Crystal record: Cu3In4Sn (P4mm)

The starting structure is that of In (I4/mmm), with 3/8 of the In replaced by Cu and 1/8 of the In replaced by Sn in one ordered arrangement.

How was it computed?
The geometry is from PBE+D3(BJ) (VASP, 500 eV cutoff) under symmetry constraints.

Computing times, on virtual CPUs of a shared server
Method | k-points | One run
PBE+D3(BJ) (VASP) | 13×13×3 | 4.6 min on 2 CPUs
One run is the wall time to compute the 8-atom cell from scratch, at fixed geometry with those k-points, plus any analysis of its bands, orbitals and charges, which differs between methods.

A machine-learned potential finds that this structure, once disturbed, distorts and gains at least 39 meV per atom. The density of states is a broadened average over interpolated bands, and can be 20% or more from the value at the Fermi level itself.

Where are the atoms?
The crystal is tetragonal (P4mm). Its primitive cell in POSCAR format:
Cu3In4Sn
1.0
2.1937 -2.1937 0
2.1937 2.1937 0
0 0 16.0878
Cu In Sn
3 4 1
Direct
0 0 0.2646
0 0 0.4834
0.5 0.5 0.8765
0 0 0.9877
0.5 0.5 0.1521
0.5 0.5 0.3729
0 0 0.7658
0.5 0.5 0.5971

What does the calculation predict?
Method | Formation energy (eV/atom) | Volume per atom (Å³) | Density of states at E_F (states/eV per atom)
PBE+D3(BJ) | 0.115 | 19.35 | 0.43

It has no band gap in PBE+D3(BJ). With 17×17×4 k-points in place of 13×13×3, PBE+D3(BJ) gives a density of states at E_F of 0.37 states/eV per atom.

What is known of its stability?
In PBE+D3(BJ) it is unstable against its elements.